Relaxed structures: W3MoS5Se3

One point defect at a time was put into W3MoS5Se3: Mo-on-Se antisite (next to 1 Mo and 2 W); S-on-Se antisite (next to 3 W). The perfect cell has 24 atoms. Its lattice was held, and the atoms relaxed.

W3MoS5Se3 (Pm), relaxed in rev-vdW-DF2 (VASP):
{"group": "Pm", "cell": {"a": 5.566, "b": 3.219, "c": 12.749, "beta": 90.46}, "sites": [["Mo", "1a", 0.6727, 0, 0.2482], ["S", "1a", 0.3404, 0, 0.3685], ["S", "1a", 0.6641, 0, 0.8752], ["S", "1b", 0.1599, 0.5, 0.6318], ["S", "1b", 0.1635, 0.5, 0.8774], ["S", "1b", 0.8368, 0.5, 0.1277], ["Se", "1a", 0.3365, 0, 0.1122], ["Se", "1a", 0.658, 0, 0.6186], ["Se", "1b", 0.8409, 0.5, 0.384], ["W", "1a", 0.3254, 0, 0.7545], ["W", "1b", 0.1711, 0.5, 0.248], ["W", "1b", 0.8308, 0.5, 0.754]]}

A neutral Mo-on-Se antisite (next to 1 Mo and 2 W) in W3MoS5Se3 (Pm), 24-atom cell, spin-polarized, relaxed in rev-vdW-DF2 (VASP):
24
Lattice="-5.5661 3.2186 0.022 5.5661 3.2186 -0.022 0.0521 -3.2186 -12.7488" pbc="T T T"
S -0.881 -1.628 -11.256
S -0.881 1.628 -11.256
S -3.662 0 -11.215
S 1.921 0 -11.242
W 0.974 -1.611 -9.691
W -1.786 0 -9.688
W 3.781 0 -9.684
W 0.974 1.611 -9.691
S -0.863 1.603 -8.118
S 4.703 1.616 -8.14
Se 1.918 0 -7.952
Se 1.926 3.219 -7.958
Se -4.646 1.6 -4.827
Se 0.92 1.619 -4.849
S -1.872 0 -4.677
S -1.884 3.219 -4.639
W -0.955 1.568 -3.12
Mo -3.74 3.219 -3.106
Mo 1.896 3.219 -3.104
W -0.955 4.869 -3.12
S 0.916 1.582 -1.567
S 0.916 4.855 -1.567
Se -1.906 3.219 -1.362
Mo 3.812 3.219 -1.157

A neutral S-on-Se antisite (next to 3 W) in W3MoS5Se3 (Pm), 24-atom cell, relaxed in rev-vdW-DF2 (VASP):
24
Lattice="-5.5661 3.2186 0.022 5.5661 3.2186 -0.022 0.0521 -3.2186 -12.7488" pbc="T T T"
S -0.875 -1.606 -11.153
S -0.875 1.606 -11.153
S -3.663 0 -11.144
S 1.902 0 -11.136
W 0.977 -1.622 -9.592
W -1.8 0 -9.586
W 3.782 0 -9.609
W 0.977 1.622 -9.592
S -0.87 1.609 -8.025
S 4.697 1.61 -8.047
S 1.92 3.219 -8.036
Se 1.924 0 -7.87
Se -4.646 1.605 -4.888
Se 0.92 1.614 -4.91
S -1.865 0 -4.701
S -1.863 3.219 -4.699
W -0.927 1.608 -3.169
Mo -3.72 3.219 -3.16
Mo 1.848 3.219 -3.179
W -0.927 4.829 -3.169
S 0.927 1.609 -1.641
S 0.927 4.829 -1.641
Se 3.712 3.219 -1.453
Se -1.855 3.219 -1.434
